Relaxed structures: ScCuO2

Superlattices of ScCuO2 and GaCuO2 were built with (0001) interfaces. Each has n planes of Sc and then n of Ga, and n was varied. Each stands free: its atoms and lattice relaxed, so the two kinds of layer share one in-plane lattice. The two pure crystals are given unstrained, in the same structure.

ScCuO2 (P63/mmc), relaxed in MS0 (VASP):
{"group": "P6_3/mmc", "cell": {"a": 3.242, "c": 11.387}, "sites": [["Cu", "2c", "1/3", "2/3", 0.25], ["O", "4f", "1/3", "2/3", 0.0892], ["Sc", "2a", 0, 0, 0]]}

ScGaCu2O4 (P-3m1), 1 + 1 superlattice, relaxed in r2SCAN (VASP):
{"group": "P-3m1", "cell": {"a": 3.099, "c": 11.449}, "sites": [["Cu", "2d", "1/3", "2/3", 0.2461], ["Ga", "1a", 0, 0, 0], ["O", "2d", "1/3", "2/3", 0.0844], ["O", "2d", "1/3", "2/3", 0.4062], ["Sc", "1b", 0, 0, 0.5]]}

ScGaCu2O4 (P-3m1), 1 + 1 superlattice, relaxed in MS0 (VASP):
{"group": "P-3m1", "cell": {"a": 3.12, "c": 11.425}, "sites": [["Cu", "2d", "1/3", "2/3", 0.2461], ["Ga", "1a", 0, 0, 0], ["O", "2d", "1/3", "2/3", 0.0839], ["O", "2d", "1/3", "2/3", 0.4067], ["Sc", "1b", 0, 0, 0.5]]}

ScGaCu2O4 (P-6m2), 2 + 2 superlattice, relaxed in r2SCAN (VASP):
{"group": "P-6m2", "cell": {"a": 3.099, "c": 22.898}, "sites": [["Cu", "1c", "1/3", "2/3", 0], ["Cu", "1d", "1/3", "2/3", 0.5], ["Cu", "2i", "2/3", "1/3", 0.246], ["Ga", "2g", 0, 0, 0.123], ["O", "2h", "1/3", "2/3", 0.0808], ["O", "2h", "1/3", "2/3", 0.4199], ["O", "2i", "2/3", "1/3", 0.1652], ["O", "2i", "2/3", "1/3", 0.326], ["Sc", "2g", 0, 0, 0.3729]]}

GaCuO2 (P63/mmc), relaxed in MS0 (VASP):
{"group": "P6_3/mmc", "cell": {"a": 2.972, "c": 11.48}, "sites": [["Cu", "2c", "1/3", "2/3", 0.25], ["Ga", "2a", 0, 0, 0], ["O", "4f", "1/3", "2/3", 0.088]]}
